Relaxed structures: YAlGe

Films of YAlGe with (100) faces were cut to different thicknesses. Each has the bulk's composition, and bare surfaces. The in-plane lattice was held at the bulk's, and all atoms relaxed.

The (100) surface of YAlGe (Cmcm), 4.1 Å film, relaxed in PBE (GPAW):
12
Lattice="5.7815 0 0 0 10.4581 0 0 0 15.0349" pbc="T T F"
Ge 4.336 1.083 6.518
Y 1.445 2.015 6.533
Y 4.336 8.443 6.533
Ge 1.445 9.375 6.518
Al 0 5.229 6.584
Al 2.891 5.229 6.584
Al 0 0 8.451
Al 2.891 0 8.451
Y 4.336 3.214 8.501
Ge 1.445 4.146 8.517
Ge 4.336 6.312 8.517
Y 1.445 7.244 8.501

The (100) surface of YAlGe (Cmcm), 6.1 Å film, relaxed in PBE (GPAW):
18
Lattice="5.7815 0 0 0 10.4581 0 0 0 17.0699" pbc="T T F"
Ge 4.336 1.038 6.455
Y 1.445 1.878 6.467
Y 4.336 8.58 6.467
Ge 1.445 9.421 6.455
Al 0 5.229 6.619
Al 2.891 5.229 6.619
Al 0 0 8.535
Al 2.891 0 8.535
Y 4.336 3.1 8.535
Ge 1.445 4.015 8.535
Ge 4.336 6.443 8.535
Y 1.445 7.358 8.535
Al 0 5.229 10.451
Al 2.891 5.229 10.451
Ge 4.336 1.038 10.615
Y 1.445 1.878 10.603
Y 4.336 8.58 10.603
Ge 1.445 9.421 10.615

The (100) surface of YAlGe (Cmcm), 8.1 Å film, relaxed in PBE (GPAW):
24
Lattice="5.7815 0 0 0 10.4581 0 0 0 19.1048" pbc="T T F"
Ge 4.336 1.043 6.507
Y 1.445 1.918 6.515
Al 0 5.229 6.482
Al 2.891 5.229 6.482
Y 4.336 8.54 6.515
Ge 1.445 9.416 6.507
Al 0 0 8.543
Al 2.891 0 8.543
Y 4.336 3.166 8.503
Ge 1.445 4.114 8.456
Ge 4.336 6.344 8.456
Y 1.445 7.292 8.503
Ge 4.336 1.115 10.649
Y 1.445 2.063 10.602
Al 0 5.229 10.562
Al 2.891 5.229 10.562
Y 4.336 8.395 10.602
Ge 1.445 9.343 10.649
Al 0 0 12.623
Al 2.891 0 12.623
Y 4.336 3.311 12.59
Ge 1.445 4.186 12.598
Ge 4.336 6.272 12.598
Y 1.445 7.147 12.59
